Relaxed structures: Gd2O3

In Gd2O3, one Gd atom in 12 (site 2 of 3) was replaced by Ba or Eu. All runs used one cell of 30 atoms, in which the atoms and the lattice relaxed.

Gd2O3 (C2/m), spin-polarized, relaxed in r2SCAN:
{"group": "C2/m", "cell": {"a": 14.127, "b": 3.563, "c": 8.756, "beta": 100.1}, "sites": [["Gd", "4i", 0.0331, 0.5, 0.813], ["Gd", "4i", 0.1349, 0, 0.4883], ["Gd", "4i", 0.1905, 0, 0.1377], ["O", "2a", 0, 0, 0], ["O", "4i", 0.0281, 0, 0.6565], ["O", "4i", 0.1281, 0.5, 0.2834], ["O", "4i", 0.1751, 0.5, 0.9711], ["O", "4i", 0.2048, 0.5, 0.6243]]}

Gd2O3 (C2/m), spin-polarized, relaxed in HSE06:
{"group": "C2/m", "cell": {"a": 14.159, "b": 3.561, "c": 8.759, "beta": 100.27}, "sites": [["Gd", "4i", 0.0326, 0.5, 0.8133], ["Gd", "4i", 0.135, 0, 0.4887], ["Gd", "4i", 0.1909, 0, 0.1375], ["O", "2a", 0, 0, 0], ["O", "4i", 0.0283, 0, 0.6569], ["O", "4i", 0.128, 0.5, 0.2829], ["O", "4i", 0.1751, 0.5, 0.971], ["O", "4i", 0.2053, 0.5, 0.6237]]}

Ba substituting for Gd (site 2 of 3) in Gd2O3 (C2/m), 1 in 12, spin-polarized, relaxed in PBEsol:
30
Lattice="0.0067 -7.1805 0.0096 7.0298 -1.802 -0.0843 -1.6309 3.58 8.6741" pbc="T T T"
O 4.668 -7.182 0.064
O 4.573 -3.585 0.138
O 0.012 -3.525 0.053
Gd 2.483 -3.552 1.164
Ba 2.472 -7.218 1.253
Gd 6.458 -7.18 1.377
Gd 6.107 -3.66 1.711
O 1.418 -5.116 2.512
O 1.226 -2.035 2.639
O 5.956 -5.576 2.86
O 6.253 -1.711 2.868
O 4.019 -3.531 2.97
O 3.393 -0.075 3.576
Gd 0.906 -3.656 4.256
Gd 1.154 -0.048 4.312
Gd 4.234 -5.335 4.359
Gd 4.506 -1.797 4.356
O 1.995 -5.353 5.324
O 1.407 -1.863 5.618
O -0.839 -3.691 5.686
O -0.643 0.114 5.718
O 4.112 -3.468 5.985
O 3.973 -0.123 6.198
Gd -0.727 -1.804 6.897
Gd -1.005 1.778 7.191
Gd 2.889 -1.81 7.404
Gd 2.985 1.769 7.405
O 0.908 1.645 8.231
O 0.859 -1.666 8.4
O 5.337 -5.373 8.468

Ba substituting for Gd (site 2 of 3) in Gd2O3 (C2/m), 1 in 12, spin-polarized, relaxed in r2SCAN:
30
Lattice="0.0104 -7.2651 -0.0041 7.1178 -1.8271 -0.1155 -1.6868 3.6396 8.7157" pbc="T T T"
O 4.73 -7.276 0.029
O 0.036 -3.578 0.024
O 4.659 -3.646 0.046
Gd 2.519 -3.602 1.143
Ba 2.527 -7.308 1.275
Gd 6.56 -7.257 1.335
Gd 6.195 -3.694 1.66
O 1.456 -5.174 2.521
O 1.24 -2.06 2.632
O 5.994 -5.638 2.816
O 4.088 -3.545 2.919
O 6.331 -1.729 2.85
O 3.415 -0.076 3.699
Gd 4.278 -5.337 4.337
Gd 0.877 -3.685 4.256
Gd 4.589 -1.845 4.344
Gd 1.125 -0.023 4.359
O 1.981 -5.389 5.338
O 1.364 -1.88 5.64
O -0.894 -3.72 5.701
O -0.674 0.123 5.76
O 4.147 -3.501 5.948
O 3.958 -0.124 6.106
Gd -0.762 -1.822 6.939
Gd -1.04 1.815 7.242
Gd 2.864 -1.842 7.411
Gd 2.96 1.822 7.425
O 0.879 1.705 8.269
O 0.841 -1.69 8.437
O 5.382 -5.444 8.477

Ba substituting for Gd (site 2 of 3) in Gd2O3 (C2/m), 1 in 12, spin-polarized, relaxed in HSE06:
30
Lattice="0.0127 -7.2847 -0.0123 7.1322 -1.8343 -0.1363 -1.7145 3.6597 8.7018" pbc="T T T"
O 4.734 -7.292 0.012
O 4.682 -3.665 -0.005
O 0.043 -3.586 0.019
Gd 2.523 -3.617 1.128
Ba 2.535 -7.323 1.27
Gd 6.584 -7.274 1.302
Gd 6.214 -3.712 1.622
O 1.458 -5.184 2.508
O 1.245 -2.07 2.619
O 5.999 -5.658 2.782
O 6.352 -1.741 2.818
O 4.114 -3.557 2.877
O 3.415 -0.079 3.747
Gd 0.857 -3.69 4.238
Gd 4.28 -5.333 4.307
Gd 4.615 -1.868 4.3
Gd 1.112 -0.013 4.368
O 1.96 -5.386 5.324
O 1.319 -1.882 5.63
O -0.919 -3.725 5.688
O -0.69 0.137 5.755
O 4.151 -3.497 5.894
O 3.913 -0.121 6.008
Gd -0.782 -1.824 6.924
Gd -1.055 1.831 7.232
Gd 2.829 -1.845 7.383
Gd 2.925 1.847 7.416
O 0.853 1.734 8.273
O 5.373 -5.445 8.431
O 0.822 -1.694 8.421

Eu substituting for Gd (site 2 of 3) in Gd2O3 (C2/m), 1 in 12, spin-polarized, relaxed in PBEsol:
30
Lattice="-0.0001 -7.095 0.0003 6.9868 -1.7736 -0.0002 -1.5131 3.5471 8.5651" pbc="T T T"
O 0.005 -7.094 0
O 4.501 -7.097 0.234
O 4.503 -3.545 0.245
Eu 2.401 -7.094 1.168
Gd 2.453 -3.547 1.179
Gd 6.231 -7.091 1.603
Gd 6.23 -3.552 1.616
O 1.364 -5.3 2.43
O 1.363 -1.796 2.433
O 6.08 -5.325 2.947
O 6.094 -1.77 2.942
O 3.58 -3.547 3.205
O 3.552 -0.001 3.244
Gd 1.146 -3.548 4.184
Gd 1.162 0 4.186
Gd 4.324 -5.322 4.388
Gd 4.331 -1.774 4.382
O 1.922 -5.319 5.345
O 1.917 -1.776 5.348
O -0.606 -3.55 5.626
O -0.601 0.001 5.622
O 4.11 -3.546 6.128
O 4.108 -0.001 6.139
Gd -0.768 -1.77 6.957
Gd -0.773 1.77 6.962
Gd 3.03 -1.775 7.39
Gd 3.026 1.775 7.39
O 0.981 -1.759 8.31
O 0.979 1.759 8.31
O 5.462 -1.775 8.562

Eu substituting for Gd (site 2 of 3) in Gd2O3 (C2/m), 1 in 12, spin-polarized, relaxed in r2SCAN:
30
Lattice="0 -7.1374 0 7.0547 -1.7843 -0.0003 -1.5279 3.5687 8.629" pbc="T T T"
O 0.009 -7.137 0.002
O 4.543 -7.14 0.24
O 4.545 -3.566 0.25
Eu 2.433 -7.137 1.176
Gd 2.48 -3.569 1.189
Gd 6.288 -7.133 1.617
Gd 6.292 -3.573 1.623
O 1.374 -5.337 2.444
O 1.375 -1.8 2.446
O 6.134 -5.355 2.968
O 6.144 -1.783 2.963
O 3.607 -3.568 3.235
O 3.59 0 3.261
Gd 1.158 -3.569 4.216
Gd 1.17 0 4.218
Gd 4.367 -5.353 4.419
Gd 4.371 -1.784 4.414
O 1.94 -5.352 5.384
O 1.939 -1.786 5.385
O -0.605 -3.569 5.669
O -0.602 0.001 5.665
O 4.154 -3.569 6.179
O 4.152 0 6.187
Gd -0.776 -1.781 7.012
Gd -0.779 1.781 7.014
Gd 3.056 -1.785 7.444
Gd 3.051 1.785 7.443
O 0.99 -1.772 8.371
O 0.987 1.773 8.372
O 5.516 -1.785 8.626

Eu substituting for Gd (site 2 of 3) in Gd2O3 (C2/m), 1 in 12, spin-polarized, relaxed in HSE06:
30
Lattice="-0.0001 -7.1276 0.0002 7.076 -1.7818 -0.0111 -1.5457 3.5636 8.627" pbc="T T T"
O 0.014 -7.125 0.005
O 4.553 -7.13 0.239
O 4.558 -3.561 0.244
Eu 2.462 -7.127 1.173
Gd 2.493 -3.564 1.185
Gd 6.318 -7.126 1.603
Gd 6.322 -3.567 1.606
O 1.373 -5.336 2.437
O 1.375 -1.792 2.439
O 6.15 -1.782 2.949
O 6.143 -5.347 2.952
O 3.597 -3.564 3.238
O 3.589 0 3.248
Gd 1.155 -3.564 4.214
Gd 1.162 -0.001 4.216
Gd 4.373 -5.346 4.405
Gd 4.375 -1.782 4.402
O 1.942 -5.346 5.374
O 1.944 -1.783 5.374
O -0.613 -3.564 5.668
O -0.612 0 5.666
O 4.157 -3.565 6.178
O 4.156 0.001 6.18
Gd -0.797 -1.78 7.014
Gd -0.798 1.78 7.013
Gd 3.046 -1.782 7.436
Gd 3.039 1.782 7.433
O 0.98 -1.774 8.368
O 0.977 1.774 8.368
O 5.52 -1.783 8.613
